Computed properties of TiTa2NbCo8 (P3m1)

The starting structure is that of NbCo2 (P6_3/mmc), with 1/2 of the Nb replaced by Ta and 1/4 of the Nb replaced by Ti in one ordered arrangement.

Our DFT code relaxed the cell in PBEsol, with our DFT code's soft PAW datasets, plane waves to 420 eV, Gaussian smearing of 0.1 eV. A copy was also relaxed with the machine-learned potential SevenNet-l3i5.

Computing times, on virtual CPUs of a shared Intel Xeon (Granite Rapids) server
Method | k-points | One run
PBEsol (our DFT code) | 7×7×4 | 76 s on 8 CPUs
r2SCAN (our DFT code) | 7×7×4 | 4.1 min on 2 CPUs
SevenNet-l3i5 | n/a | under 1 s on 1 CPU
One run is the wall time to compute the 12-atom cell from scratch, at fixed geometry with those k-points, plus any analysis of its bands, orbitals and charges, which differs between methods.

The density of states is a broadened average over interpolated bands, and can be 20% or more from the value at the Fermi level itself. Bulk TiTa2NbCo8 was computed with parallel spins. At its relaxed geometry under PBEsol, the lower of two antiparallel starts ends within 15 meV per magnetic atom, so the true order is left open.

Property | Method and value
Formation energy (eV/atom) | PBEsol gives −0.265, SevenNet-l3i5 gives −0.268
Spin moment per atom (μB) | PBEsol gives 0.27
Volume per atom (Å³) | PBEsol gives 12.11, SevenNet-l3i5 gives 12.58
Bulk modulus (GPa) | SevenNet-l3i5 gives 218
Density of states within 0.4 eV of E_F (states/eV per atom) | PBEsol gives 1.40

It has no band gap in PBEsol, and the states at the Fermi level are mainly Co d. Local-orbital vdW-DF-C09 in the program SIESTA disagrees on the spin moment per atom, giving 0.08 μB.

At 0 K, SevenNet-l3i5 finds no imaginary vibration in a supercell of 48 atoms.

The crystal is trigonal (P3m1). Its primitive cell in extended XYZ format, in Å:
12
Lattice="4.6927 0 0 -2.3463 -4.064 0 0 0 -7.6219" pbc="T T T"
Ti 2.346 -1.355 -4.292
Co 0 0 -3.811
Co 0 0 -0.004
Co 1.161 -3.38 -5.708
Co 0 -1.369 -5.708
Co -1.161 -3.38 -5.708
Co 1.19 -0.687 -1.914
Co 2.346 -2.69 -1.914
Co 3.502 -0.687 -1.914
Nb 0 -2.709 -0.511
Ta 0 -2.709 -3.342
Ta 2.346 -1.355 -7.096